Relaxed structures: Bi2Sb2SeTe5

In Bi2Sb2SeTe5, a fraction x of the Se atoms was replaced by S. Every composition used one cell of 20 atoms with 2 of these sites, and the atoms and the lattice relaxed.

Bi2Sb2SeTe5 (P1), relaxed in LDA (GPAW):
20
Lattice="8.4832 0.0019 0.0099 -4.2329 0.8797 7.2994 -2.123 -9.9279 0.0027" pbc="T T T"
Te 0.001 -0.003 0.04
Te 4.243 -0.002 0.045
Se 0 -6.317 0.863
Se 4.242 -6.316 0.868
Sb 2.125 -1.833 1.451
Sb 6.366 -1.832 1.456
Sb -2.125 -7.601 2.151
Sb 2.117 -7.6 2.156
Te 0.001 -3.364 2.806
Te 4.242 -3.363 2.811
Te 0.001 -9.4 3.609
Te 4.243 -9.399 3.614
Te -2.116 -5.65 4.366
Te 2.125 -5.65 4.371
Bi 0.007 -1.345 5.111
Bi 4.248 -1.344 5.116
Bi -4.236 -7.22 5.885
Bi 0.006 -7.219 5.89
Te -2.113 -2.942 6.604
Te 2.129 -2.941 6.609

Bi2Sb2STe5 (P1), relaxed in LDA (GPAW):
20
Lattice="8.4265 0.0038 0.0104 -4.2039 0.8642 7.2565 -2.1112 -9.9172 0.0217" pbc="T T T"
Te -2.108 -9.909 0.05
Te 2.105 -9.907 0.055
S 0.002 -6.447 0.912
S 4.216 -6.445 0.917
Sb 2.112 -1.82 1.445
Sb 6.325 -1.818 1.45
Sb -2.123 -7.578 2.121
Sb 2.09 -7.576 2.127
Te 0.002 -3.381 2.775
Te 4.216 -3.379 2.78
Te 0.001 -9.355 3.614
Te 4.214 -9.353 3.619
Te -2.103 -5.618 4.346
Te 2.11 -5.616 4.351
Bi 0.004 -1.363 5.075
Bi 4.217 -1.362 5.08
Bi -4.207 -7.174 5.897
Bi 0.006 -7.172 5.902
Te -2.098 -2.96 6.576
Te 2.115 -2.958 6.581
